KFe2IO6 (R3)

KFe2IO6 was derived from LiNi2IO6 (R3) by replacing Ni by Fe, then replacing Li by K.

Method
The geometry is from HSE06 (our DFT code, 420 eV cutoff) under symmetry constraints. Single-point runs followed with LDA+U (VASP; U = 4 eV on Fe d, U = 7 eV on Cu d) and PBEsol+SOC (VASP). Values from r2SCAN (our DFT code) follow a separate relaxation.

Computing times, on virtual CPUs of a shared AMD EPYC server
Method | k-points | One run
HSE06 (our DFT code) | 3×3×3 | 94 s on 1 CPU
r2SCAN (our DFT code) | 6×6×6 | 2 min on 1 CPU
LDA+U (VASP) | 6×6×6 | not given
PBEsol+SOC (VASP) | 6×6×6 | not given
r2SCAN+rVV10 (our DFT code) | 6×6×6 | 94 s on 1 CPU
MVS (VASP) | 6×6×6 | not given
HISS (our DFT code) | 3×3×3 | 1.8 min on 1 CPU
PBEsol+DMFT (w2dynamics) | 8×8×8 | not given
One run is the wall time to compute the 10-atom cell from scratch, at fixed geometry with those k-points, plus any analysis of its bands, orbitals and charges, which differs between methods. Semilocal runs correct the energies, forces and stresses of HSE06 (our DFT code) and HISS (our DFT code) for a coarse k-mesh, and a single run's time leaves them out. DMFT's k-points and times are for primitive cells, which can have fewer atoms, and one run covers its bands and all the iterations of its loop.

The formation energy's elemental references include the I2 molecule. The HSE06 k-mesh is coarse, which can put its gap about 0.05 eV off. Bulk KFe2IO6 was computed with one antiparallel order, which can lower its symmetry. At its relaxed geometry under PBEsol, the parallel order ends about 440 meV per magnetic atom higher, and no other order was tried.

Structure
data_KFe2IO6
_symmetry_space_group_name_H-M 'R3'
_symmetry_Int_Tables_number 146
_cell_length_a 5.571
_cell_length_b 5.571
_cell_length_c 14.855
_cell_angle_alpha 90
_cell_angle_beta 90
_cell_angle_gamma 120
loop_
_atom_site_label
_atom_site_fract_x
_atom_site_fract_y
_atom_site_fract_z
K1 0 0 0.9821
O1 0.334 0.0718 0.1324
O2 0.226 0.3613 0.2789
Fe1 0 0 0.1941
Fe2 0 0 0.7491
I1 0 0 0.5387

K has 6 O at 2.59 to 2.80 Å; I has 3 O at 1.85 Å.

Properties
Property | HSE06 | r2SCAN | LDA+U | PBEsol+SOC
Band gap (eV) | 3.68 | 2.05 | 2.15 | 1.07
Formation energy (eV/atom) | −1.174 | −1.235 | n/a | n/a
Volume per atom (Å³) | 13.31 | 13.06 | n/a | n/a
Highest TO phonon at Γ (cm⁻¹) | 749 | 702 | n/a | n/a

Dynamical mean-field theory (PBEsol+DMFT in w2dynamics; U = 7.2 eV and J = 0.82 eV on Fe d; a static U of 3 eV on I p and 8 eV on O p) describes the paramagnet at 600 K. Such results depend on U and J, and a gap is typically 0.6 eV off. The paramagnet is an insulator, whose states are 46% Fe d just below the gap and 13% just above. It has a gap of about 3.2 eV and unscreened d moments of up to 4.7 μB.

Stability
At 0 K, HSE06 finds no imaginary vibration at the zone centre, though PBEsol in our DFT code finds it unstable against strain.